Computed properties of Ga6TeSSe (Cm)

This crystal was modelled from Sc6Te2Se (C2/m) by replacing 50% of the Te by S in an ordered pattern, then replacing Sc by Ga.

Method
We optimised the atoms and lattice with plane-wave PBEsol in GPAW, keeping the symmetry. For comparison we relaxed it with the machine-learned potential PET-OMat-S.

Computing times, on virtual CPUs of a shared Intel Xeon server
Method | k-points | One run
PBEsol (GPAW) | 9×9×4 | 1.9 min on 6 CPUs
PET-OMat-S | n/a | under 1 s on 1 CPU
One run is the wall time to compute the 9-atom cell from scratch, at fixed geometry with those k-points, plus any analysis of its bands, orbitals and charges, which differs between methods.

An atom moved by 1.2 Å as the cell relaxed, so its bonds may not be those that it was built with. The formation energy's elemental references include the S8 molecule. The density of states is a broadened average over interpolated bands, and can be 20% or more from the value at the Fermi level itself.

Properties
Method | Formation energy (eV/atom) | Volume per atom (Å³) | Bulk modulus (GPa) | Density of states at E_F (states/eV per atom)
PBEsol | −0.217 | 20.94 | n/a | 0.30
PET-OMat-S | −0.206 | 23.45 | 26 | n/a

It has no band gap in PBEsol, and the states at the Fermi level are mainly Ga p and Ga s.

Stability
At 0 K, PET-OMat-S finds a vibration that is very soft or unstable.

Structure
The crystal is monoclinic (Cm). Its primitive cell in JSON:
{"lattice_angstrom": [[5.9564, -1.9202, 0.0398], [5.9564, 1.9202, 0.0398], [-0.4665, 0.0, 8.2373]], "species": ["Ga", "Ga", "Ga", "Ga", "Ga", "Ga", "Se", "S", "Te"], "fractional": [[0.9909, 0.9909, 0.3232], [0.9933, 0.9933, 0.6633], [0.334, 0.334, 0.9924], [0.6622, 0.6622, 0.9921], [0.3411, 0.3411, 0.3553], [0.6802, 0.6802, 0.6762], [0.0006, 0.0006, 0.9936], [0.3322, 0.3322, 0.67], [0.6655, 0.6655, 0.3338]]}